Crystal record: Rh2ZnIn (P4/mmm)

Rh2ZnIn was built from Rh2ZnAl (P4/mmm) by replacing Al by In.

How was it computed?
Structure relaxed by r2SCAN in our DFT code. Also run on that structure: RPA@r2SCAN (VASP). Relaxed separately: the hybrid HSE06 (our DFT code) and PBEsol (our DFT code).

Computing times, on virtual CPUs of a shared AMD EPYC server
Method | k-points | One run
r2SCAN (our DFT code) | 13×13×7 | 32 s on 1 CPU
r2SCAN (GPAW) | 13×13×7 | not given
PBEsol (our DFT code) | 13×13×7 | 24 s on 1 CPU
r2SCAN+D3(BJ) (our DFT code) | 13×13×7 | 21 s on 1 CPU
HSE06 (our DFT code) | 11×11×6 | 41 s on 4 CPUs
HSE12s (our DFT code) | 11×11×6 | 38 s on 4 CPUs
RPA@r2SCAN (VASP) | n/a | not given
One run is the wall time to compute the 4-atom cell from scratch, at fixed geometry with those k-points, plus any analysis of its bands, orbitals and charges, which differs between methods. The RPA's time for a cell covers about twenty starts of its program, on the primitive cell and several k-meshes, which count as one run.

The RPA's numerical error is about 5 meV per atom in a crystal with a clear gap and 15 in one without, or at times three times that, so it doesn't resolve smaller differences. HSE06 tends to make a metal's bands too wide and its moments too large, so a GGA is often nearer to measurement. The density of states is a broadened average over interpolated bands, and can be 20% or more from the value at the Fermi level itself.

What does the calculation predict?
Formation energy (eV/atom): r2SCAN gives −0.502, HSE06 gives −0.638, PBEsol gives −0.429, RPA@r2SCAN gives −0.500
Volume per atom (Å³): r2SCAN gives 14.84, HSE06 gives 14.84, PBEsol gives 14.64
Bulk modulus (GPa): HSE06 gives 180, PBEsol gives 188
Density of states at E_F (states/eV per atom): r2SCAN gives 0.31, HSE06 gives 0.26, PBEsol gives 0.32
Shear modulus (GPa): HSE06 gives 84, PBEsol gives 82
Debye temperature from elasticity (K): HSE06 gives 378, PBEsol gives 373
Highest phonon at Γ (cm⁻¹): r2SCAN gives 209, HSE06 gives 212, PBEsol gives 212

It has no band gap in r2SCAN, and the states at the Fermi level are mainly Rh d. It has none in HSE06 or HSE12s either. Local-orbital vdW-DF2 in the program SIESTA disagrees on the volume per atom, giving 16.74 Å³.

What is known of its stability?
At 0 K, r2SCAN finds no imaginary vibration at the zone centre.

Where are the atoms?
The crystal is tetragonal (P4/mmm). Its primitive cell in fractional coordinates:
a, b, c = 3.105, 3.105, 6.155 Å; α, β, γ = 90°, 90°, 90°
In 0.5 0.5 0.5
Zn 0.5 0.5 0
Rh 0 0 0.2341
Rh 0 0 0.7659